Relaxed structures: GeSi5

One point defect at a time was put into GeSi5: Si vacancy (site 1 of 3); Si vacancy (site 2 of 3); Ge interstitial. The perfect cell has 30 atoms. Its lattice was held, and the atoms relaxed.

GeSi5 (I-4m2), relaxed in PBE (GPAW):
{"group": "I-4m2", "cell": {"a": 3.904, "c": 16.546}, "sites": [["Ge", "2a", 0, 0, 0], ["Si", "2c", 0, 0.5, 0.25], ["Si", "4e", 0, 0, 0.3322], ["Si", "4f", 0, 0.5, 0.586]]}

A neutral Si vacancy (site 1 of 3) in GeSi5 (I-4m2), 30-atom cell, spin-polarized, relaxed in PBE (GPAW):
29
Lattice="-3.9044 -7.8088 0 7.8088 -3.9044 0 -1.9522 5.8566 8.2729" pbc="T T T"
Ge 3.904 -7.882 0.002
Ge 0.001 -7.736 0.002
Ge 3.904 -3.904 0.007
Si -1.982 -7.826 1.398
Si 1.952 -7.809 1.43
Si -1.922 -3.887 1.398
Si 1.925 -3.861 1.402
Si 5.884 -3.948 1.402
Si -1.952 -5.857 2.756
Si 1.937 -5.836 2.767
Si -1.971 -1.97 2.796
Si 5.872 -1.973 2.767
Si 1.971 -1.935 2.796
Si 0 -1.952 4.15
Si 0.001 -5.895 4.157
Si 3.88 -5.862 4.165
Si 3.928 -1.947 4.165
Si -0.001 1.991 4.157
Si -0.008 -3.922 5.5
Si 3.904 -3.904 5.516
Si 0.008 0.018 5.5
Si -3.988 -3.887 5.556
Si 3.988 -0.018 5.556
Si -1.986 -3.874 6.844
Si 1.986 -0.03 6.844
Si 1.945 -4.052 6.868
Si -1.945 0.148 6.868
Ge -1.957 2.294 8.168
Ge -1.947 5.514 8.168

A neutral Si vacancy (site 2 of 3) in GeSi5 (I-4m2), 30-atom cell, relaxed in PBE (GPAW):
29
Lattice="-3.9044 -7.8088 0 7.8088 -3.9044 0 -1.9522 5.8566 8.2729" pbc="T T T"
Ge 0 -7.809 0.024
Ge 0.032 -3.871 0.017
Ge 3.873 -3.938 0.017
Si -1.994 -7.861 1.394
Si 1.994 -7.757 1.394
Si -1.949 -3.9 1.402
Si 5.853 -3.909 1.402
Si 1.952 -3.904 1.545
Si -1.974 -5.886 2.747
Si 5.879 -1.923 2.747
Si -1.952 -1.952 2.772
Si 1.858 -5.913 2.908
Si 2.047 -1.896 2.908
Si 0 1.952 4.102
Si 3.902 -5.855 4.15
Si 0.003 -1.954 4.15
Si -0.169 -6.004 4.318
Si 4.074 -1.805 4.318
Si -3.931 -3.924 5.499
Si -0.041 -3.931 5.507
Si 3.945 -3.878 5.507
Si 0.027 0.019 5.499
Si 5.675 -0.161 6.612
Si 2.134 0.161 6.612
Si 1.952 -3.904 6.832
Si -1.986 -3.905 6.892
Si -1.918 0.001 6.892
Ge 2.013 -1.848 8.146
Ge 5.796 1.848 8.146

A neutral Ge interstitial in GeSi5 (I-4m2), 30-atom cell, relaxed in PBE (GPAW):
{"group": "I-4", "cell": {"a": 8.731, "c": 16.546}, "sites": [["Ge", "2a", 0, 0, 0], ["Ge", "2b", 0, 0, 0.5], ["Ge", "8g", 0.1029, 0.3063, 0.9996], ["Si", "2c", 0, 0.5, 0.25], ["Si", "4e", 0, 0, 0.1689], ["Si", "4f", 0, 0.5, 0.5893], ["Si", "8g", 0.0892, 0.2934, 0.3286], ["Si", "8g", 0.098, 0.7992, 0.7503], ["Si", "8g", 0.1005, 0.3011, 0.6687], ["Si", "8g", 0.1032, 0.8047, 0.4131], ["Si", "8g", 0.1048, 0.7882, 0.0918]]}
